Relaxed structures from a DFT study of Hf on Ga's site in GaP (F-43m)

They can include metastable forms and reference structures, such as a clean host or a free molecule. Learned potentials proposed many of the starting structures, and made any amorphous part.

A periodic cell (Ga26HfP27, charge +1), relaxed in r2SCAN:
54
Lattice="-8.178 0 8.178 0 8.178 8.178 -8.178 8.178 0" pbc="T T T"
Ga -2.744 2.755 0.026
Ga -5.402 5.413 0.019
Ga -5.451 2.737 2.728
Ga -0.027 2.761 2.749
Ga -2.729 5.458 2.728
Ga -2.766 0.042 2.762
Ga -8.161 5.412 2.776
Ga -5.425 8.172 2.752
P -4.09 4.097 4.09
P -6.817 6.821 4.094
P -9.54 9.548 4.095
Ga -5.415 0.042 5.412
Ga -2.728 2.737 5.448
Ga -8.156 2.751 5.437
Ga -0.021 5.414 5.402
Ga -5.451 5.459 5.449
Ga -2.745 8.168 5.431
Ga -10.896 5.464 5.46
Ga -8.18 8.186 5.456
Ga -5.458 10.901 5.458
P -6.815 4.103 6.812
P -9.539 6.823 6.818
P -4.097 6.821 6.815
P -12.259 9.549 6.814
P -6.819 9.545 6.819
P -9.542 12.27 6.814
Ga -5.428 2.761 8.147
Ga -2.777 5.416 8.154
Ga -8.178 5.463 8.177
Ga -10.9 8.186 8.176
Ga -5.458 8.185 8.179
Ga -8.179 10.909 8.176
Hf -8.159 16.254 8.197
P -9.541 4.104 9.542
P -12.26 6.82 9.54
P -6.818 6.823 9.539
P -9.536 9.545 9.537
P -4.097 9.55 9.54
P -6.815 12.269 9.541
P -14.946 9.617 9.583
P -12.276 12.255 9.552
P -9.654 14.9 9.647
Ga -5.459 5.464 10.895
Ga -8.177 8.187 10.899
Ga -10.898 10.9 10.898
P -9.538 6.819 12.259
P -12.263 9.556 12.272
P -6.816 9.55 12.261
P -14.98 12.257 12.257
P -9.553 12.252 12.282
P -12.266 14.991 12.268
P -14.885 14.9 14.882
P -9.571 9.591 14.97
P -12.253 12.254 14.982

A periodic cell (Ga26HfP27, charge -1, atomic moments summing to 1.1 μB), relaxed in r2SCAN:
54
Lattice="-8.178 0 8.178 0 8.178 8.178 -8.178 8.178 0" pbc="T T T"
P -4.087 4.084 4.091
P -6.812 6.809 4.082
P -9.541 9.54 4.082
Ga -8.177 8.178 5.441
Ga -5.452 5.454 5.454
Ga -10.905 10.892 5.452
Ga -8.167 13.611 5.455
P -6.811 4.091 6.813
P -9.541 6.817 6.815
P -4.079 6.809 6.814
P -12.274 9.54 6.815
P -6.812 9.534 6.815
P -9.542 12.255 6.812
Hf -8.182 0.022 8.173
Ga -8.177 5.452 8.179
Ga -10.915 8.178 8.18
Ga -5.439 8.178 8.178
Ga -13.606 10.927 8.187
Ga -8.177 10.904 8.179
Ga -10.9 13.612 8.187
Ga -5.453 13.612 8.169
P -9.543 4.091 9.545
P -12.275 6.809 9.543
P -6.812 6.817 9.544
P -9.541 9.535 9.544
P -4.079 9.539 9.545
P -12.26 12.275 9.542
P -6.81 12.255 9.546
P -14.924 9.632 9.609
P -9.578 14.931 9.582
Ga -10.903 5.454 10.904
Ga -13.621 8.187 10.913
Ga -8.178 8.178 10.916
Ga -16.348 10.927 10.928
Ga -10.906 10.906 10.905
Ga -5.448 10.892 10.907
Ga -13.625 13.633 10.909
Ga -8.188 13.611 10.905
Ga -10.9 16.331 10.905
P -9.541 6.809 12.277
P -12.269 9.543 12.265
P -6.811 9.54 12.276
P -14.99 12.274 12.272
P -9.545 12.273 12.262
P -12.266 15.007 12.268
Ga -10.917 8.188 13.616
Ga -13.629 10.906 13.629
Ga -8.182 10.93 13.604
Ga -10.908 13.633 13.626
Ga -13.629 16.332 13.633
P -9.619 9.642 14.915
P -12.273 12.275 14.99
P -14.952 14.931 14.954
Ga -10.93 10.931 16.351

A periodic cell (Ga26HfP27, charge -3), relaxed in r2SCAN:
54
Lattice="-8.178 0 8.178 0 8.178 8.178 -8.178 8.178 0" pbc="T T T"
Ga -5.86 7.835 2.309
Ga -5.452 2.743 2.728
Ga -0.18 2.661 2.759
P -4.071 4.11 4.107
P -6.862 6.759 4.14
P -9.628 9.5 4.149
Ga -5.417 5.504 5.476
Ga -8.2 8.146 5.469
Ga -10.876 10.924 5.481
P -12.206 9.5 6.733
P -6.792 4.107 6.77
P -9.556 6.748 6.8
P -4.021 6.848 6.837
P -6.821 9.531 6.806
P -9.514 12.315 6.84
Ga -5.42 2.659 8.003
Ga -8.169 5.411 8.186
Ga -10.883 8.145 8.158
Ga -5.441 8.175 8.174
Ga -8.17 10.916 8.185
Ga -10.799 13.715 8.262
Hf -15.863 8.746 8.675
P -12.239 12.259 9.435
P -12.21 6.754 9.493
P -6.812 6.793 9.543
P -9.546 9.53 9.537
P -6.812 12.303 9.545
P -9.404 15.132 9.524
P -9.587 4.106 9.561
P -4.083 9.547 9.551
P -14.499 10.192 10.044
Ga -10.878 5.5 10.938
Ga -8.179 8.174 10.917
Ga -11.018 10.835 10.896
Ga -13.664 13.502 10.871
Ga -8.253 13.638 10.911
Ga -10.911 16.283 10.892
P -12.365 9.385 12.165
P -9.596 12.202 12.226
P -12.307 14.929 12.227
P -9.519 6.847 12.335
P -6.804 9.545 12.277
P -15.099 12.259 12.295
Ga -13.639 10.834 13.511
Ga -10.887 8.317 13.644
Ga -8.21 10.913 13.635
Ga -10.938 13.563 13.596
Ga -13.641 16.281 13.63
Ga -16.27 13.717 13.735
P -12.307 12.2 14.936
P -9.454 9.553 15.079
P -15.009 15.129 15.134
Ga -10.899 10.911 16.321
Ga -13.621 13.635 16.281

A periodic cell (Ga26HfP27, charge -3, atomic moments summing to 1 μB), relaxed in r2SCAN:
54
Lattice="-8.178 0 8.178 0 8.178 8.178 -8.178 8.178 0" pbc="T T T"
Ga -2.667 2.603 0.198
P -6.829 6.824 4.038
P -4.091 4.097 4.086
P -9.537 9.536 4.091
Ga -5.466 5.479 5.442
Ga -8.163 8.172 5.447
Ga -7.978 2.625 5.487
Ga -2.661 8.032 5.512
Ga -10.897 10.905 5.46
P -6.751 4.106 6.833
P -9.519 6.793 6.831
P -4.1 6.762 6.849
P -12.264 9.535 6.822
P -6.794 9.522 6.84
P -9.532 12.27 6.826
Ga -8.157 5.428 8.201
Ga -5.44 8.146 8.213
Ga -10.908 8.164 8.19
Ga -13.616 10.894 8.242
Ga -8.165 10.909 8.196
Ga -10.866 13.634 8.247
P -15.103 9.543 9.432
P -9.503 15.114 9.43
P -12.319 6.825 9.529
P -6.818 12.303 9.54
P -9.521 4.105 9.606
P -6.774 6.758 9.581
P -9.521 9.517 9.562
P -4.122 9.493 9.633
P -12.212 12.229 9.598
Ga -13.705 8.265 10.831
Ga -8.259 13.688 10.827
Ga -10.914 5.479 10.888
Ga -8.145 8.145 10.916
Ga -16.291 10.894 10.92
Ga -5.463 10.902 10.895
Ga -10.875 16.276 10.915
Ga -10.855 10.87 11.003
Ga -13.569 13.584 10.967
P -6.724 9.49 12.235
P -9.505 6.758 12.256
P -12.261 9.444 12.268
P -14.934 12.229 12.324
P -9.415 12.244 12.292
P -12.204 14.935 12.335
Ga -13.529 10.866 13.678
Ga -10.855 13.511 13.685
Ga -16.286 13.633 13.672
Ga -13.621 16.276 13.666
P -10.032 10.061 14.48
P -15.105 15.112 15.04
P -12.236 12.229 15.126
Hf -8.662 8.65 15.872
Ga -13.702 13.679 16.276

A periodic cell (Ga26HfP27, charge -2, atomic moments summing to 0.6 μB), relaxed in r2SCAN:
54
Lattice="-8.178 0 8.178 0 8.178 8.178 -8.178 8.178 0" pbc="T T T"
Ga -2.731 5.456 2.73
P -4.087 4.072 4.091
P -6.819 6.803 4.072
P -9.539 9.534 4.063
Ga -5.446 5.456 5.45
Ga -8.179 8.175 5.433
Ga -10.92 10.85 5.439
Ga -8.171 13.594 5.488
P -6.809 4.101 6.81
P -9.544 6.819 6.812
P -4.067 6.803 6.822
P -12.296 9.531 6.817
P -6.807 9.527 6.814
P -9.554 12.216 6.803
Hf -8.185 0.124 8.167
Ga -8.177 5.455 8.179
Ga -10.924 8.175 8.176
Ga -5.428 8.174 8.183
Ga -13.591 10.941 8.186
Ga -8.176 10.891 8.181
Ga -2.767 10.942 8.174
Ga -10.867 13.596 8.189
Ga -5.485 13.595 8.169
P -9.545 4.101 9.547
P -12.285 6.804 9.536
P -6.808 6.819 9.548
P -9.544 9.527 9.549
P -4.057 9.531 9.545
P -12.253 12.296 9.55
P -9.5 14.94 9.505
P -14.908 9.677 9.63
P -6.798 12.219 9.557
Ga -13.628 8.186 10.906
Ga -8.173 8.174 10.927
Ga -5.433 10.848 10.921
Ga -16.35 10.943 10.946
Ga -10.905 10.911 10.906
Ga -13.609 13.645 10.924
Ga -8.186 13.596 10.872
Ga -10.855 16.274 10.864
P -9.536 6.802 12.287
P -12.271 9.54 12.262
P -6.811 9.532 12.297
P -14.982 12.298 12.282
P -9.552 12.301 12.253
P -12.264 15.044 12.267
Ga -10.914 8.187 13.619
Ga -13.628 10.91 13.63
Ga -8.181 10.945 13.585
Ga -10.922 13.645 13.613
Ga -13.67 16.272 13.674
P -9.643 9.688 14.887
P -12.28 12.299 14.984
P -15.028 14.937 15.028

A periodic cell (Ga26HfP27, charge -2, atomic moments summing to 1.4 μB), relaxed in r2SCAN:
54
Lattice="-8.178 0 8.178 0 8.178 8.178 -8.178 8.178 0" pbc="T T T"
Ga -5.452 8.182 2.729
P -4.087 4.091 4.092
P -6.811 6.81 4.082
P -9.54 9.54 4.087
Ga -8.171 8.177 5.444
Ga -2.729 8.155 5.442
Ga -5.455 5.457 5.462
Ga -10.9 10.9 5.457
P -6.809 4.079 6.814
P -9.54 6.814 6.819
P -4.074 6.8 6.821
P -12.273 9.539 6.815
P -6.805 9.538 6.815
P -9.538 12.266 6.818
Ga -8.174 5.444 8.181
Ga -10.914 8.177 8.185
Ga -5.435 8.175 8.177
Ga -13.617 10.91 8.205
Ga -8.172 10.908 8.184
Ga -10.886 13.621 8.21
P -9.542 4.078 9.546
P -12.277 6.809 9.544
P -6.807 6.815 9.546
P -9.541 9.538 9.55
P -4.077 9.541 9.549
P -12.265 12.263 9.547
P -6.81 12.276 9.547
P -14.93 9.588 9.606
P -9.545 14.955 9.563
Ga -10.897 5.456 10.899
Ga -8.177 8.176 10.918
Ga -16.332 10.908 10.918
Ga -10.91 10.904 10.922
Ga -5.452 10.898 10.904
Ga -13.622 13.62 10.912
Ga -8.191 13.63 10.903
Ga -10.887 16.322 10.899
P -9.535 6.8 12.275
P -12.265 9.531 12.267
P -6.808 9.541 12.277
P -14.985 12.26 12.265
P -9.547 12.274 12.266
P -12.264 15.009 12.27
Ga -13.612 10.903 13.622
Ga -8.181 10.929 13.603
Ga -16.327 13.618 13.64
Ga -10.907 13.62 13.628
Ga -13.64 16.321 13.646
P -9.676 9.669 14.854
P -12.271 12.275 14.99
P -14.981 14.955 14.983
Hf -8.233 8.271 16.302
Ga -10.932 10.93 16.348
Ga -13.64 13.632 16.339

A periodic cell (Ga26HfP27, atomic moments summing to 0.6 μB), relaxed in r2SCAN:
54
Lattice="-8.178 0 8.178 0 8.178 8.178 -8.178 8.178 0" pbc="T T T"
Ga -2.747 2.747 0.006
Ga -5.453 2.729 2.724
Ga -8.171 5.445 2.727
Ga -0.02 2.76 2.755
P -4.092 4.094 4.086
P -6.817 6.822 4.083
P -9.55 9.545 4.084
Ga -5.435 0 5.435
Ga -2.731 2.731 5.448
Ga -8.168 2.76 5.419
Ga -0.016 5.439 5.439
Ga -10.901 5.463 5.448
Ga -5.457 5.46 5.446
Ga -8.181 8.189 5.444
P -6.818 4.099 6.811
P -9.54 6.824 6.811
P -4.099 6.82 6.809
P -12.268 9.549 6.808
P -6.818 9.547 6.813
P -9.547 12.269 6.814
Ga -5.435 2.751 8.166
Ga -13.593 5.421 8.178
Ga -2.765 5.424 8.169
Ga -8.182 5.46 8.176
Ga -10.907 8.187 8.173
Ga -5.455 8.187 8.177
Ga -8.181 10.912 8.176
Hf -8.17 16.345 8.177
P -9.545 4.098 9.541
P -12.263 6.82 9.541
P -6.821 6.824 9.54
P -9.543 9.546 9.539
P -4.093 9.548 9.542
P -12.283 12.266 9.545
P -6.812 12.269 9.537
P -14.93 9.629 9.62
P -9.631 14.924 9.585
Ga -10.905 5.46 10.905
Ga -5.46 5.464 10.902
Ga -13.604 8.186 10.926
Ga -8.181 8.187 10.906
Ga -2.75 8.178 10.917
Ga -10.904 10.914 10.897
P -9.545 6.822 12.269
P -6.813 9.545 12.268
P -12.268 9.562 12.264
P -14.993 12.277 12.27
P -9.543 12.28 12.256
P -12.27 15 12.266
Ga -10.935 8.186 13.605
Ga -13.634 10.912 13.63
P -9.606 9.621 14.915
P -14.912 14.912 14.935
P -12.252 12.263 14.982

A periodic cell (Ga63HfP64, charge +1), relaxed in r2SCAN:
128
Lattice="-10.904 0 10.904 0 10.904 10.904 -10.904 10.904 0" pbc="T T T"
Ga -2.76 2.76 0.021
Ga -5.453 5.45 0.012
Ga -8.131 8.131 0.02
Ga -5.456 2.728 2.732
Ga -8.173 5.447 2.731
Ga -2.73 5.455 2.731
Ga -5.447 8.17 2.73
Ga -2.771 0.02 2.771
Ga -0.02 2.762 2.763
Ga -10.885 8.13 2.774
Ga -8.14 10.886 2.764
P -4.089 4.088 4.09
P -6.814 6.813 4.091
P -9.54 9.539 4.098
P -12.266 12.264 4.098
Ga -8.172 2.728 5.448
Ga -2.729 8.17 5.447
Ga -5.452 0.005 5.453
Ga -2.732 2.728 5.456
Ga -10.892 5.45 5.451
Ga -0.01 5.45 5.454
Ga -5.452 5.45 5.452
Ga -13.63 8.177 5.463
Ga -8.174 8.171 5.457
Ga -10.903 10.902 5.463
Ga -5.452 10.888 5.452
Ga -8.181 13.627 5.457
P -6.815 4.088 6.815
P -9.54 6.813 6.818
P -4.09 6.813 6.815
P -12.266 9.539 6.818
P -6.817 9.535 6.818
P -14.993 12.265 6.815
P -9.54 12.265 6.819
P -12.27 14.989 6.816
Ga -8.133 0.021 8.133
Ga -10.886 2.759 8.145
Ga -0.019 8.131 8.132
Ga -2.761 10.884 8.143
Ga -5.448 2.729 8.172
Ga -2.731 5.447 8.173
Ga -13.626 5.451 8.182
Ga -8.173 5.455 8.175
Ga -16.346 8.177 8.178
Ga -10.902 8.178 8.18
Ga -5.457 8.17 8.175
Ga -13.63 10.904 8.178
Ga -8.179 10.9 8.18
Ga -10.907 13.628 8.178
Ga -5.455 13.626 8.181
Ga -8.178 16.344 8.178
P -9.541 4.095 9.54
P -12.267 6.815 9.541
P -6.816 6.813 9.543
P -14.99 9.539 9.542
P -9.541 9.54 9.542
P -4.097 9.538 9.54
P -17.71 12.265 9.541
P -12.268 12.265 9.541
P -6.817 12.265 9.54
P -14.992 14.989 9.539
P -9.54 14.986 9.541
P -12.266 17.707 9.542
Ga -8.141 2.762 10.883
Ga -5.45 5.45 10.895
Ga -10.904 5.46 10.903
Ga -2.772 8.131 10.885
Ga -13.628 8.178 10.906
Ga -8.18 8.177 10.903
Ga -16.345 10.902 10.905
Ga -10.904 10.905 10.904
Ga -5.462 10.903 10.903
Ga -13.63 13.627 10.902
Ga -8.178 13.627 10.907
Ga -10.904 16.342 10.904
Hf -10.898 21.765 10.91
P -12.267 4.096 12.268
P -14.99 6.813 12.268
P -9.541 6.814 12.267
P -17.71 9.539 12.269
P -12.266 9.54 12.267
P -6.818 9.54 12.266
P -20.386 12.329 12.325
P -14.99 12.265 12.268
P -9.54 12.264 12.268
P -4.098 12.265 12.267
P -17.706 15.002 12.27
P -12.267 14.986 12.268
P -6.816 14.988 12.271
P -15.008 17.701 12.277
P -9.542 17.707 12.267
P -12.353 20.363 12.351
Ga -8.181 5.453 13.627
Ga -10.906 8.178 13.628
Ga -5.462 8.178 13.63
Ga -13.629 10.9 13.629
Ga -8.178 10.904 13.63
Ga -16.351 13.627 13.628
Ga -10.901 13.627 13.63
Ga -13.63 16.344 13.63
P -12.266 6.813 14.992
P -14.99 9.535 14.991
P -9.543 9.54 14.991
P -17.706 12.27 15.006
P -12.268 12.265 14.991
P -6.814 12.264 14.994
P -20.442 15.003 15.006
P -14.993 14.986 14.997
P -9.537 14.988 14.992
P -17.719 17.712 14.993
P -12.276 17.701 15.009
P -15.008 20.434 15.009
Ga -8.178 8.178 16.346
Ga -10.905 10.903 16.347
Ga -13.626 13.625 16.354
Ga -16.355 16.353 16.357
P -12.268 9.538 17.711
P -15.004 12.267 17.708
P -9.542 12.266 17.711
P -17.716 14.987 17.718
P -12.268 15.002 17.707
P -20.435 17.701 17.704
P -14.991 17.711 17.721
P -17.703 20.435 17.705
P -12.319 12.32 20.395
P -15.005 15.001 20.444
P -17.703 17.701 20.436
P -20.36 20.363 20.361

A periodic cell (Ga63HfP64, charge -1, atomic moments summing to 1 μB), relaxed in r2SCAN:
128
Lattice="-10.904 0 10.904 0 10.904 10.904 -10.904 10.904 0" pbc="T T T"
Ga -5.455 5.454 0
Ga -10.897 13.65 2.752
P -4.089 4.088 4.089
P -6.816 6.814 4.088
P -9.543 9.538 4.088
P -12.269 12.265 4.088
Ga -10.903 5.454 5.45
Ga -8.181 8.181 5.449
Ga -10.905 10.903 5.448
Ga -13.627 13.625 5.448
Ga -5.452 5.452 5.452
Ga 0.001 5.453 5.454
Ga -5.453 10.9 5.451
Ga -8.177 13.63 5.452
P -6.815 4.088 6.815
P -9.539 6.816 6.815
P -4.088 6.814 6.816
P -12.267 9.54 6.815
P -6.817 9.539 6.818
P -14.993 12.269 6.815
P -9.542 12.266 6.814
P -12.269 14.991 6.815
Ga -8.179 5.451 8.18
Ga -10.905 8.178 8.178
Ga -5.449 8.18 8.181
Ga -13.632 10.904 8.177
Ga -8.178 10.906 8.178
Ga -2.747 10.905 8.157
Ga -16.36 13.625 8.181
Ga -10.904 13.63 8.177
Ga -5.452 13.63 8.177
Ga -13.626 16.357 8.182
Ga -8.177 16.356 8.177
Ga -10.891 19.06 8.168
P -9.539 4.091 9.54
P -12.267 6.814 9.541
P -6.815 6.816 9.54
P -14.993 9.54 9.541
P -9.541 9.541 9.541
P -4.088 9.537 9.543
P -17.721 12.265 9.54
P -12.267 12.266 9.54
P -6.813 12.266 9.542
P -14.993 14.991 9.539
P -9.54 14.991 9.541
P -12.267 17.715 9.541
Hf -10.908 0.019 10.9
Ga -10.904 5.449 10.904
Ga -5.45 5.453 10.905
Ga -13.63 8.178 10.903
Ga -8.178 8.178 10.905
Ga -16.36 10.903 10.903
Ga -10.904 10.905 10.904
Ga -5.447 10.903 10.905
Ga -19.057 13.649 10.912
Ga -13.631 13.63 10.904
Ga -8.177 13.63 10.903
Ga -2.752 13.653 10.9
Ga -10.904 16.356 10.904
Ga -13.639 19.062 10.917
P -12.268 4.091 12.27
P -14.993 6.816 12.269
P -9.541 6.814 12.267
P -17.72 9.538 12.265
P -12.267 9.541 12.267
P -6.815 9.54 12.267
P -20.374 12.343 12.339
P -14.994 12.266 12.266
P -9.541 12.266 12.268
P -4.087 12.264 12.27
P -17.703 15.008 12.268
P -12.267 14.992 12.268
P -6.815 14.99 12.269
P -15.006 17.707 12.268
P -9.541 17.714 12.267
P -12.314 20.386 12.316
Ga -13.628 5.451 13.629
Ga -16.359 8.181 13.627
Ga -10.903 8.178 13.63
Ga -19.064 10.907 13.648
Ga -13.63 10.906 13.63
Ga -8.177 10.903 13.631
Ga -16.356 13.63 13.631
Ga -10.905 13.63 13.631
Ga -5.448 13.625 13.627
Ga -19.08 16.357 13.632
Ga -13.631 16.356 13.631
Ga -8.181 16.357 13.626
Ga -16.356 19.081 13.632
Ga -10.916 19.061 13.642
Ga -13.64 21.788 13.642
P -12.268 6.816 14.993
P -14.99 9.539 14.991
P -9.541 9.54 14.994
P -17.707 12.266 15.005
P -12.266 12.265 14.995
P -6.815 12.269 14.993
P -20.443 15.008 15.009
P -14.993 14.993 14.993
P -9.539 14.99 14.992
P -17.718 17.719 14.994
P -12.269 17.707 15.007
P -15.006 20.447 15.006
Ga -13.627 8.18 16.359
Ga -10.903 10.903 16.361
Ga -13.631 13.63 16.355
Ga -8.181 13.625 16.36
Ga -16.356 16.356 16.356
Ga -19.08 19.081 16.356
Ga -13.632 19.081 16.356
Ga -16.356 21.805 16.356
P -12.264 9.537 17.721
P -15.006 12.266 17.705
P -9.539 12.265 17.721
P -17.718 14.993 17.719
P -12.268 15.008 17.702
P -20.443 17.706 17.705
P -14.994 17.719 17.719
P -17.706 20.447 17.706
Ga -10.908 13.653 19.056
Ga -13.632 16.356 19.08
Ga -16.356 19.081 19.08
Ga -19.07 21.788 19.072
P -12.346 12.351 20.366
P -15.01 15.008 20.444
P -17.706 17.707 20.443
P -20.397 20.386 20.397
Ga -19.071 19.062 21.796

A periodic cell (Ga63HfP64, atomic moments summing to 0.6 μB), relaxed in r2SCAN:
128
Lattice="-10.904 0 10.904 0 10.904 10.904 -10.904 10.904 0" pbc="T T T"
Ga -5.449 5.45 0
Ga -8.176 5.45 2.726
Ga -2.725 5.452 2.729
Ga -10.896 8.159 2.739
Ga -5.448 8.174 2.727
Ga -0.011 2.752 2.752
P -4.089 4.086 4.088
P -6.813 6.812 4.089
P -9.538 9.54 4.088
P -12.271 12.263 4.086
Ga -10.905 10.904 5.448
Ga -2.725 2.725 5.452
Ga -5.452 5.449 5.452
Ga -13.627 8.18 5.451
Ga -8.177 8.176 5.451
Ga -2.726 8.176 5.452
Ga -5.452 10.902 5.451
Ga -8.18 13.626 5.453
Ga -10.902 16.356 5.454
P -6.815 4.086 6.815
P -9.542 6.813 6.812
P -4.09 6.813 6.814
P -12.264 9.542 6.814
P -6.814 9.538 6.813
P -14.993 12.265 6.809
P -9.543 12.262 6.815
P -12.267 14.993 6.814
Ga -5.447 2.727 8.174
Ga -10.893 2.752 8.152
Ga -13.63 5.455 8.18
Ga -8.178 5.452 8.176
Ga -2.728 5.45 8.177
Ga -16.345 8.177 8.178
Ga -10.904 8.176 8.176
Ga -5.456 8.174 8.177
Ga -0.01 8.155 8.162
Ga -19.047 10.899 8.154
Ga -13.63 10.906 8.175
Ga -8.178 10.901 8.177
Ga -2.763 10.9 8.15
Ga -10.905 13.63 8.176
Ga -5.458 13.628 8.181
Ga -8.177 16.35 8.179
P -9.535 4.089 9.542
P -12.265 6.814 9.543
P -6.816 6.81 9.539
P -14.987 9.541 9.542
P -9.542 9.539 9.54
P -4.098 9.535 9.54
P -17.708 12.27 9.536
P -12.266 12.266 9.54
P -6.818 12.263 9.543
P -14.995 14.994 9.541
P -9.542 14.989 9.542
P -12.271 17.713 9.543
Ga -10.904 5.45 10.903
Ga -5.455 5.45 10.904
Ga -19.035 8.133 10.901
Ga -13.63 8.176 10.906
Ga -8.177 8.176 10.901
Ga -16.354 10.903 10.902
Ga -10.904 10.904 10.904
Ga -5.454 10.903 10.905
Ga -13.631 13.63 10.901
Ga -8.177 13.63 10.906
Ga -19.042 13.659 10.905
Ga -2.764 13.659 10.903
Ga -10.904 16.354 10.904
Ga -13.676 19.038 10.908
P -12.272 4.09 12.266
P -14.991 6.809 12.269
P -9.543 6.814 12.264
P -17.709 9.536 12.269
P -12.266 9.539 12.268
P -6.82 9.541 12.266
P -20.371 12.339 12.337
P -14.99 12.263 12.264
P -9.542 12.266 12.268
P -4.098 12.269 12.271
P -17.701 15.008 12.272
P -12.266 14.99 12.265
P -6.812 14.993 12.267
P -15.021 17.695 12.276
P -9.537 17.714 12.265
P -12.351 20.373 12.319
Ga -8.178 5.456 13.628
Ga -10.903 8.177 13.631
Ga -5.463 8.177 13.63
Ga -13.63 10.901 13.63
Ga -8.178 10.906 13.632
Ga -16.349 13.629 13.627
Ga -10.903 13.63 13.631
Ga -5.457 13.629 13.633
Ga -13.631 16.351 13.628
Ga -19.045 10.901 13.658
Ga -2.76 10.898 13.655
P -12.265 6.813 14.996
P -14.993 9.538 14.995
P -9.543 9.543 14.993
P -17.702 12.271 15.004
P -12.264 12.262 14.992
P -6.815 12.265 14.998
P -20.442 15.003 15.002
P -14.991 14.989 14.996
P -9.54 14.993 14.994
P -17.722 17.718 14.996
P -12.267 17.711 14.995
P -15.012 20.438 15.006
Ga -8.18 8.18 16.355
Ga -10.903 10.904 16.359
Ga -13.627 13.625 16.355
Ga -8.179 13.628 16.356
Ga -16.355 16.355 16.356
Ga -10.905 16.357 16.352
Ga -16.356 21.804 16.356
P -12.269 9.541 17.72
P -15.009 12.271 17.706
P -9.537 12.263 17.722
P -17.72 14.989 17.716
P -12.269 15.003 17.71
P -20.443 17.71 17.715
P -14.988 17.718 17.716
P -17.7 20.438 17.706
P -12.341 12.339 20.376
P -15.01 15.008 20.44
P -17.691 17.695 20.436
P -20.358 20.366 20.388
Hf -21.804 21.804 21.805

A periodic cell (Ga26HfP27, charge +1), relaxed in HSE06:
54
Lattice="-8.178 0 8.178 0 8.178 8.178 -8.178 8.178 0" pbc="T T T"
Ga -2.74 2.746 0.029
Ga -5.407 5.418 0.025
Ga -5.454 2.74 2.727
Ga -0.027 2.754 2.742
Ga -2.765 0.047 2.764
Ga -8.157 5.418 2.771
Ga -5.428 8.174 2.75
P -4.088 4.096 4.088
P -6.816 6.826 4.094
P -9.537 9.549 4.1
Ga -5.414 0.047 5.413
Ga -8.152 2.747 5.441
Ga -0.027 5.42 5.408
Ga -5.451 5.459 5.447
Ga -2.744 8.173 5.437
Ga -2.726 2.738 5.45
Ga -10.899 5.46 5.457
Ga -8.18 8.184 5.46
Ga -5.456 10.904 5.457
P -6.816 4.108 6.815
P -9.541 6.818 6.814
P -4.098 6.823 6.814
P -12.253 9.548 6.817
P -6.814 9.546 6.812
P -9.534 12.264 6.819
Ga -5.434 2.755 8.147
Ga -2.769 5.418 8.147
Ga -8.179 5.468 8.179
Ga -10.895 8.183 8.176
Ga -5.461 8.185 8.177
Ga -8.179 10.896 8.178
Hf -8.161 16.242 8.195
P -9.542 4.106 9.541
P -12.261 6.826 9.541
P -6.812 6.819 9.541
P -9.543 9.545 9.543
P -4.104 9.549 9.541
P -12.276 12.26 9.542
P -6.822 12.267 9.536
P -14.957 9.602 9.572
P -9.651 14.909 9.642
Ga -10.907 5.461 10.906
Ga -5.459 5.46 10.898
Ga -8.177 8.182 10.893
Ga -10.899 10.905 10.898
P -9.542 6.826 12.261
P -6.819 9.547 12.254
P -12.262 9.553 12.271
P -14.991 12.258 12.259
P -9.543 12.255 12.281
P -12.267 14.994 12.267
P -14.889 14.91 14.887
P -9.559 9.582 14.978
P -12.253 12.255 14.992

A periodic cell (Ga26HfP27, charge -1, net moment 2 μB), relaxed in HSE06:
54
Lattice="-8.178 0 8.178 0 8.178 8.178 -8.178 8.178 0" pbc="T T T"
Ga -8.173 10.918 2.744
P -4.088 4.087 4.09
P -6.822 6.811 4.081
P -9.544 9.537 4.081
Ga -8.178 2.745 5.435
Ga -8.181 8.18 5.443
Ga -5.449 5.463 5.452
Ga -10.904 10.892 5.452
Ga -8.162 13.607 5.456
P -6.806 4.097 6.811
P -9.542 6.813 6.813
P -4.078 6.81 6.825
P -12.275 9.538 6.811
P -6.811 9.536 6.814
P -9.542 12.256 6.815
Hf -8.185 0.048 8.17
Ga -10.921 2.744 8.177
Ga -8.178 5.45 8.179
Ga -10.913 8.179 8.174
Ga -5.441 8.18 8.183
Ga -13.613 10.917 8.183
Ga -8.178 10.902 8.179
Ga -10.898 13.609 8.195
Ga -5.452 13.607 8.163
P -9.545 4.097 9.549
P -12.275 6.811 9.535
P -6.811 6.814 9.544
P -9.543 9.536 9.545
P -4.077 9.538 9.547
P -12.272 12.27 9.538
P -6.811 12.256 9.543
P -14.921 9.624 9.614
P -9.562 14.933 9.57
Ga -10.904 5.464 10.907
Ga -13.616 8.184 10.919
Ga -8.173 8.18 10.914
Ga -10.905 10.913 10.903
Ga -5.451 10.89 10.906
Ga -13.619 13.638 10.912
Ga -8.193 13.605 10.906
Ga -10.891 16.326 10.895
P -9.531 6.811 12.278
P -6.809 9.537 12.28
P -12.268 9.552 12.266
P -14.993 12.271 12.26
P -9.544 12.269 12.276
P -12.266 15.025 12.267
Ga -10.923 8.182 13.612
Ga -13.631 10.913 13.629
Ga -10.914 13.638 13.622
Ga -13.638 16.326 13.643
P -9.626 9.635 14.907
P -12.261 12.268 14.993
P -14.966 14.933 14.969
